Crystal record: Ru2AlP (P4/mmm)

The starting structure is a calculated one from the Alexandria database (agm003169309).

Our DFT code relaxed the cell in r2SCAN, with our DFT code's soft PAW datasets, plane waves to 500 eV, Gaussian smearing of 0.1 eV. A copy was also relaxed with PBEsol (our DFT code).

Computing times, on virtual CPUs of a shared AMD EPYC server
Method | k-points | One run
r2SCAN (our DFT code) | 12×12×6 | 26 s on 1 CPU
PBEsol (our DFT code) | 12×12×6 | 17 s on 1 CPU
SCAN (GPAW) | 12×12×6 | not given
HSE06 (our DFT code) | 10×10×5 | 38 s on 2 CPUs
HISS (our DFT code) | 10×10×5 | 40 s on 2 CPUs
RPA@r2SCAN (VASP) | n/a | not given
PBEsol+DMFT (w2dynamics) | 20×20×10 | not given
One run is the wall time to compute the 4-atom cell from scratch, at fixed geometry with those k-points, plus any analysis of its bands, orbitals and charges, which differs between methods. The RPA's time for a cell covers about twenty starts of its program, on the primitive cell and several k-meshes, which count as one run. DMFT's k-points and times are for primitive cells, which can have fewer atoms, and one run covers its bands and all the iterations of its loop.

The formation energy's elemental references include orthorhombic P. The plasma energy is the unscreened one, from the bands' slopes on the Fermi surface, which was sampled on a fine grid of its own, and not on the k-mesh. It is not the plasmon's energy, which is shifted by transitions between bands. Among metals that have been measured, Drude fits to optical data mostly come within 10% of such values for simple and noble metals. They are up to about 40% lower for transition metals and their compounds, and lower still for strongly correlated ones. The mean over directions is a root mean square. The resistivity is only the part that phonons cause in a perfect, ordered crystal, by the Boltzmann equation with harmonic phonons and no thermal expansion. In tests, half of 74 compounds measured 1.1 to 2 times r2SCAN's value, or 1.2 to 2.1 times PBEsol's, in part from their defects. A quarter measured more, carbides often several times as much, and a few about a third less than was computed. The mean over directions is the inverse of the mean conductivity, and is near a polycrystal's value.

data_Ru2AlP
_symmetry_space_group_name_H-M 'P4/mmm'
_symmetry_Int_Tables_number 123
_cell_length_a 2.925
_cell_length_b 2.925
_cell_length_c 5.953
_cell_angle_alpha 90
_cell_angle_beta 90
_cell_angle_gamma 90
loop_
_atom_site_label
_atom_site_fract_x
_atom_site_fract_y
_atom_site_fract_z
Al1 0.5 0.5 0
P1 0.5 0.5 0.5
Ru1 0 0 0.2653

Property | r2SCAN | PBEsol
Formation energy (eV/atom) | −0.595 | −0.619
Volume per atom (Å³) | 12.73 | 12.61
Resistivity from phonons at 300 K (mean over directions), in μΩ cm | 7.06 | 5.99
Drude plasma energy (mean over directions), in eV | 5.60 | 5.49

It has no band gap in r2SCAN. It has none in HSE06 or HISS either. VdW-DF2 in the program VASP disagrees on the formation energy, giving −0.356 eV/atom. Dynamical mean-field theory (PBEsol+DMFT in w2dynamics; U = 4.7 eV and J = 0.62 eV on Ru d; a static U of 2 eV on P p) describes the paramagnet at 600 K. Such results depend on U and J, and some true Mott insulators stay metals. The paramagnet is a Fermi liquid. It has a mass enhancement of 1.1 and no large unscreened d moment.

At 0 K, r2SCAN finds no imaginary vibration in a supercell of 128 atoms. The RPA's numerical error is about 5 meV per atom in a crystal with a clear gap and 15 in one without, or at times three times that, so it doesn't resolve smaller differences. In RPA@r2SCAN (VASP), at the r2SCAN geometry, this crystal's formation energy from the elements is −0.546 eV/atom.